Monoclinic Ba3Pd2PtMn3Ga3 from first principles

This crystal was derived from BaPdCuGa (R3m) by replacing Cu by Mn, then replacing 33.3% of the Pd by Pt in an ordered pattern.

Structure relaxed by r2SCAN in our DFT code. Also run on that structure: the hybrid HSE06 (our DFT code). Relaxed separately: PBEsol (our DFT code).

Computing times, on virtual CPUs of a shared AMD EPYC server
Method | k-points | One run
r2SCAN (our DFT code) | 6×6×6 | 6 min on 4 CPUs
r2SCAN (VASP) | 6×6×6 | not given
PBEsol (our DFT code) | 6×6×6 | 4.7 min on 2 CPUs
r2SCAN (our DFT code, second run) | 6×6×6 | 4.5 min on 2 CPUs
TASK (VASP) | 6×6×6 | not given
HSE06 (our DFT code) | 6×6×6 | 4.3 min on 16 CPUs
HSE12s (our DFT code) | 6×6×6 | 3.5 min on 16 CPUs
PBEsol+DMFT (w2dynamics) | 6×6×6 | not given
One run is the wall time to compute the 12-atom cell from scratch, at fixed geometry with those k-points, plus any analysis of its bands, orbitals and charges, which differs between methods. DMFT's k-points and times are for primitive cells, which can have fewer atoms, and one run covers its bands and all the iterations of its loop.

r2SCAN tends to overstate a metal's moments. The formation energy's elemental references include antiferromagnetic fcc Mn. HSE06 tends to make a metal's bands too wide and its moments too large, so a GGA is often nearer to measurement. The density of states is a broadened average over interpolated bands, and can be 20% or more from the value at the Fermi level itself. Bulk Ba3Pd2PtMn3Ga3 was computed with parallel spins. At its relaxed geometry under PBEsol, the lower of two antiparallel starts ends within 15 meV per magnetic atom, so the true order is left open. That test may not hold for r2SCAN, which finds much larger moments.

The crystal is monoclinic (Cm). Its primitive cell in extended XYZ format, in Å:
12
Lattice="2.2421 1.2945 5.7355 -4.4809 -2.587 5.7337 6.7228 -3.8812 0.0009" pbc="T T T"
Mn 6.723 -3.875 3.204
Mn 0 -2.588 8.94
Mn 2.246 -3.884 3.203
Ga 2.242 -3.875 8.483
Ga 0.006 -0.002 8.483
Ga 2.239 -1.295 2.74
Pt 2.244 -1.292 8.246
Pd 4.483 -2.587 2.483
Pd 4.483 -5.174 8.218
Ba -0.002 -0.025 0.03
Ba 0.021 -2.575 5.769
Ba 4.461 -2.576 5.766

At 0 K, the machine-learned potential SevenNet-l3i5 finds a vibration that is very soft or unstable.

Property | r2SCAN | HSE06 | PBEsol
Formation energy (eV/atom) | −0.521 | n/a | −0.297
Spin moment per atom (μB) | 1.00 | 1.02 | 0.80
Volume per atom (Å³) | 24.94 | n/a | 23.55
Density of states within 0.4 eV of E_F (states/eV per atom) | 0.45 | 0.37 | 0.69

It has no band gap in r2SCAN. It has none in HSE06 or HSE12s either. Dynamical mean-field theory (PBEsol+DMFT in w2dynamics; U = 6 eV and J = 0.76 eV on Mn d; U = 5.1 eV and J = 0.7 eV on Pd d) describes the paramagnet at 600 K. Such results depend on U and J. The paramagnet is a metal whose carriers scatter strongly off the large moments of Mn, so no mass enhancement is given. It has unscreened d moments of up to 3.6 μB.